Relaxed structures: Pt2CuAl6

The amount of Ge in Pt2CuAl6 was varied, by putting it in place of one Al atom (next to 6 Al and 4 Pt) in cells of 36 and 9 atoms. In each cell the atoms and the lattice relaxed.

Ge substituting for Al (next to 6 Al and 4 Pt) in Pt2CuAl6 (P-3m1), 4.17% Ge, relaxed in r2SCAN (VASP):
{"group": "P3m1", "cell": {"a": 8.237, "c": 10.229}, "sites": [["Al", "1a", 0, 0, 0.0799], ["Al", "1b", "1/3", "2/3", 0.4213], ["Al", "1b", "1/3", "2/3", 0.9223], ["Al", "1c", "2/3", "1/3", 0.243], ["Al", "1c", "2/3", "1/3", 0.7521], ["Al", "3d", 0.1668, 0.3336, 0.2446], ["Al", "3d", 0.1679, 0.3358, 0.7565], ["Al", "3d", 0.3341, 0.1671, 0.9211], ["Al", "3d", 0.3351, 0.1676, 0.4199], ["Al", "3d", 0.5002, 0.0003, 0.5801], ["Al", "3d", 0.5002, 0.0004, 0.0787], ["Cu", "1c", "2/3", "1/3", 0.9993], ["Cu", "3d", 0.1666, 0.3332, 0.0001], ["Ge", "1a", 0, 0, 0.5779], ["Pt", "1a", 0, 0, 0.3283], ["Pt", "1b", "1/3", "2/3", 0.6707], ["Pt", "3d", 0.0002, 0.5001, 0.3294], ["Pt", "3d", 0.3323, 0.1661, 0.6711]]}

Ge substituting for Al (next to 6 Al and 4 Pt) in Pt2CuAl6 (P-3m1), 4.17% Ge, relaxed in PBEsol (GPAW):
{"group": "P3m1", "cell": {"a": 8.242, "c": 10.239}, "sites": [["Al", "1a", 0, 0, 0.0801], ["Al", "1b", "1/3", "2/3", 0.4211], ["Al", "1b", "1/3", "2/3", 0.9224], ["Al", "1c", "2/3", "1/3", 0.2428], ["Al", "1c", "2/3", "1/3", 0.7522], ["Al", "3d", 0.1667, 0.3335, 0.2446], ["Al", "3d", 0.1678, 0.3357, 0.7567], ["Al", "3d", 0.334, 0.167, 0.9211], ["Al", "3d", 0.3352, 0.1676, 0.4198], ["Al", "3d", 0.5001, 0.0003, 0.5801], ["Al", "3d", 0.5002, 0.0004, 0.0787], ["Cu", "1c", "2/3", "1/3", 0.999], ["Cu", "3d", 0.1666, 0.3331, 0.0002], ["Ge", "1a", 0, 0, 0.5783], ["Pt", "1a", 0, 0, 0.3288], ["Pt", "1b", "1/3", "2/3", 0.6708], ["Pt", "3d", 0.0002, 0.5001, 0.3293], ["Pt", "3d", 0.3319, 0.166, 0.671]]}

Ge substituting for Al (next to 6 Al and 4 Pt) in Pt2CuAl6 (P-3m1), 16.7% Ge, relaxed in r2SCAN (VASP):
9
Lattice="2.0618 -3.5712 0 2.0618 3.5712 0 0 0 10.2172" pbc="T T T"
Cu 0 0 0.002
Al 2.062 -1.19 0.814
Al 0 0 2.477
Pt 2.062 -1.19 3.362
Al 2.062 1.19 4.28
Ge 2.062 -1.19 5.924
Pt 2.062 1.19 6.862
Al 0 0 7.732
Al 2.062 1.19 9.416

Ge substituting for Al (next to 6 Al and 4 Pt) in Pt2CuAl6 (P-3m1), 16.7% Ge, relaxed in PBEsol (GPAW):
9
Lattice="2.0644 -3.5757 0 2.0644 3.5757 0 0 0 10.2097" pbc="T T T"
Cu 0 0 0.001
Al 2.064 -1.192 0.81
Al 0 0 2.478
Pt 2.064 -1.192 3.362
Al 2.064 1.192 4.272
Ge 2.064 -1.192 5.927
Pt 2.064 1.192 6.854
Al 0 0 7.723
Al 2.064 1.192 9.413
